YLu2B6 (R-3m)

YLu2B6 was modelled from YB2 (P6/mmm) by replacing 66.7% of the Y by Lu in an ordered pattern.

PBEsol: plane-wave DFT (VASP), gave the structure
PET-OMAD-S: machine-learned potential, relaxed for itself

Computing times, on virtual CPUs of a shared server
Method | k-points | One run
PBEsol (VASP) | 7×7×7 | 2 min on 1 CPU
PET-OMAD-S | n/a | under 1 s on 1 CPU
One run is the wall time to compute the 9-atom cell from scratch, at fixed geometry with those k-points, plus any analysis of its bands, orbitals and charges, which differs between methods.

PBEsol: This metal's phonons change too much with the k-mesh or smearing to give. The thermal expansion is from quasi-harmonic theory to first order, for the perfect crystal. Against 85 measured crystals, PBEsol's mean coefficient was typically 8% off in insulators and 12% in metals, mostly too low, and one time in ten a quarter off or more. The phonons were computed in supercells, with k-meshes of their own and a smearing of 0.3 eV. The learned potential's expansion is only a rough guide: typically 10% off PBEsol's, and at times a third or more. A metal's electrons add a small part, which the learned potential leaves out. The heat capacity is that of harmonic phonons and any free electrons at the static lattice, with the work of expansion. Against 97 measured crystals, PBEsol's heat capacity was typically 1.5% off, and one time in ten 5% or more.

Formation energy (eV/atom): PBEsol gives −0.698, PET-OMAD-S gives −0.621
Volume per atom (Å³): PBEsol gives 11.23, PET-OMAD-S gives 11.16
Mean linear thermal expansion coefficient at 300 K (10⁻⁶/K): PBEsol gives 6.01, PET-OMAD-S gives 7.92
Heat capacity at constant pressure at 300 K (J/(K·mol of atoms)): PBEsol gives 17.9, PET-OMAD-S gives 18.2

It has no band gap in PBEsol, and the states at the Fermi level are mainly Lu d, B p and Y d.

At 0 K, PBEsol finds no imaginary vibration at the zone centre. Its PBEsol energy of mixing from YB2 and LuB2 in the P6/mmm structure is +7 meV/atom.

The crystal is trigonal, R-3m (No. 166, hexagonal axes), with a = 5.606 Å, c = 11.140 Å. Its sites are B 18g (0, 0.3312, 1/2); Lu 6c (0, 0, 0.3325); Y 3a (0, 0, 0).